Relaxed structures: TaNbVN3

One point defect at a time was put into TaNbVN3: V vacancy; Nb vacancy; V-on-Ta antisite. The perfect cell has 36 atoms. Its lattice was held, and the atoms relaxed.

TaNbVN3 (P3), relaxed in PBEsol:
{"group": "P3", "cell": {"a": 5.083, "c": 2.808}, "sites": [["N", "3d", 0.4029, 0.0088, 0], ["Nb", "1a", 0, 0, 0.9999], ["Ta", "1b", "1/3", "2/3", 0.5], ["V", "1c", "2/3", "1/3", 0.5001]]}

A neutral V vacancy in TaNbVN3 (P3), 36-atom cell, relaxed in PBEsol:
{"group": "R3", "cell": {"a": 8.804, "c": 16.846}, "sites": [["N", "9b", 0.0668, 0.8659, 0.8296], ["N", "9b", 0.0678, 0.8669, 0.0037], ["N", "9b", 0.0688, 0.8705, 0.666], ["N", "9b", 0.0698, 0.8728, 0.5014], ["N", "9b", 0.0701, 0.8728, 0.1667], ["N", "9b", 0.0703, 0.8745, 0.3327], ["Nb", "9b", 0.0016, 0.3308, 0.0004], ["Nb", "9b", 0.0019, 0.3378, 0.4995], ["Ta", "9b", 0.0001, 0.6705, 0.4166], ["Ta", "9b", 0.0032, 0.663, 0.5833], ["V", "3a", 0, 0, 0.0809], ["V", "3a", 0, 0, 0.2486], ["V", "3a", 0, 0, 0.4172], ["V", "3a", 0, 0, 0.5843], ["V", "3a", 0, 0, 0.7527]]}

A neutral Nb vacancy in TaNbVN3 (P3), 36-atom cell, relaxed in PBEsol:
{"group": "R3", "cell": {"a": 8.804, "c": 16.846}, "sites": [["N", "9b", 0.0662, 0.5379, 0.3336], ["N", "9b", 0.0665, 0.5388, 0.6668], ["N", "9b", 0.0676, 0.5374, 0.9998], ["N", "9b", 0.0681, 0.5379, 0.166], ["N", "9b", 0.0695, 0.5396, 0.5015], ["N", "9b", 0.0695, 0.539, 0.8326], ["Nb", "3a", 0, 0, 0.164], ["Nb", "3a", 0, 0, 0.3317], ["Nb", "3a", 0, 0, 0.5006], ["Nb", "3a", 0, 0, 0.668], ["Nb", "3a", 0, 0, 0.835], ["Ta", "9b", 0.001, 0.3358, 0.5842], ["Ta", "9b", 0.0012, 0.332, 0.0825], ["V", "9b", 0.0019, 0.6671, 0.0824], ["V", "9b", 0.002, 0.6673, 0.9177]]}

A neutral V-on-Ta antisite in TaNbVN3 (P3), 36-atom cell, relaxed in PBEsol:
{"group": "R3", "cell": {"a": 8.804, "c": 16.846}, "sites": [["N", "9b", 0.0666, 0.2023, 0.6642], ["N", "9b", 0.0669, 0.2023, 0.5025], ["N", "9b", 0.0677, 0.2048, 0.3341], ["N", "9b", 0.0677, 0.2045, 0.8324], ["N", "9b", 0.0679, 0.2053, 0.1669], ["N", "9b", 0.0682, 0.205, 0.9999], ["Nb", "9b", 0.0002, 0.6684, 0.6665], ["Nb", "9b", 0.0005, 0.6683, 0.5002], ["Ta", "3a", 0, 0, 0.0834], ["Ta", "3a", 0, 0, 0.2507], ["Ta", "3a", 0, 0, 0.4194], ["Ta", "3a", 0, 0, 0.7472], ["Ta", "3a", 0, 0, 0.9159], ["V", "3a", 0, 0, 0.5833], ["V", "9b", 0.0003, 0.3336, 0.0833], ["V", "9b", 0.0007, 0.3352, 0.25]]}
